Relaxed structures: ScAg

In ScAg, every Ag atom was replaced by Al or Cu. Each began in the structure of ScAg, and the atoms and the lattice relaxed within its symmetry.

ScCu (Pm-3m), held on the lattice of ScAg, relaxed in LDA (CP2K):
{"group": "Pm-3m", "cell": {"a": 3.343}, "sites": [["Cu", "1a", 0, 0, 0], ["Sc", "1b", 0.5, 0.5, 0.5]]}
